Computed properties of Cs3Br2I (P-3m1)

Cs3Br2I was modelled from Cs3Cl2I (P-3m1) by replacing Cl by Br.

We optimised the atoms and lattice with plane-wave HSE06 in VASP, keeping the symmetry. We then ran rSCAN (GPAW) on the result. For comparison we relaxed it with r2SCAN (VASP) and the machine-learned potential SevenNet-0.

Computing times, on virtual CPUs of a shared AMD EPYC server
Method | k-points | One run
HSE06 (VASP) | 5×5×2 | not given
r2SCAN (VASP) | 6×6×2 | not given
rSCAN (GPAW) | 6×6×2 | 3.3 min on 2 CPUs
TASK (VASP) | 6×6×2 | not given
HSEsol (VASP) | 4×4×1 | not given
HSE06+BSE (VASP) | 5×5×2 | not given
SevenNet-0 | n/a | under 1 s on 1 CPU
One run is the wall time to compute the 6-atom cell from scratch, at fixed geometry with those k-points, plus any analysis of its bands, orbitals and charges, which differs between methods. Semilocal runs correct the energies, forces and stresses of HSE06 (VASP) for a coarse k-mesh, and a single run's time leaves them out. The time of a method with +BSE in its name includes its semilocal bands and screening, but not the run whose gap it borrows.

Spin-orbit coupling is left out of the properties listed below, though the crystal holds I. The formation energy's elemental references include the Br2 molecule and the I2 molecule.

The crystal is trigonal (P-3m1). Its primitive cell in extended XYZ format, in Å:
6
Lattice="5.2978 0 0 -2.6489 4.588 0 0 0 13.0377" pbc="T T T"
Br 0 3.059 10.96
Br 2.649 1.529 2.078
I 0 0 6.519
Cs 0 0 0
Cs 0 3.059 4.157
Cs 2.649 1.529 8.88

Property | Method and value
Band gap (eV) | HSE06 gives 4.86, r2SCAN gives 4.40, rSCAN gives 4.33
Formation energy (eV/atom) | HSE06 gives −1.895, r2SCAN gives −2.038, SevenNet-0 gives −1.826
Volume per atom (Å³) | HSE06 gives 52.82, r2SCAN gives 52.19, SevenNet-0 gives 53.34
Bulk modulus (GPa) | SevenNet-0 gives 11
Harmonic-mean electron mass (m_e) | r2SCAN gives 0.380
Shear modulus (GPa) | SevenNet-0 gives 3
Debye temperature from elasticity (K) | SevenNet-0 gives 77
Highest TO phonon at Γ (cm⁻¹) | r2SCAN gives 90, SevenNet-0 gives 73

In HSE06 the gap is direct; the valence edge is mainly I p. TASK in the program VASP disagrees on the band gap, giving 6.99 eV. PBEsol in the program VASP disagrees on the Debye temperature from elasticity, giving 106 K. Excitons were added by the Bethe-Salpeter equation (HSE06+BSE, in VASP), on PBEsol bands moved rigidly to the gap of HSE06. The equation's k-mesh and limited bands can put its refractive index 5% off, or 10% near the absorption edge. HSE06's gap is often 1 to 3 eV too narrow in a wide-gap crystal, and about 1 eV in a thin film, which puts the excitons too low by as much, and an index up to 15% too high. In HSE06+BSE, the mean refractive index at 589 nm is 1.83.

At 0 K, PBEsol in the program VASP finds no imaginary vibration at the zone centre.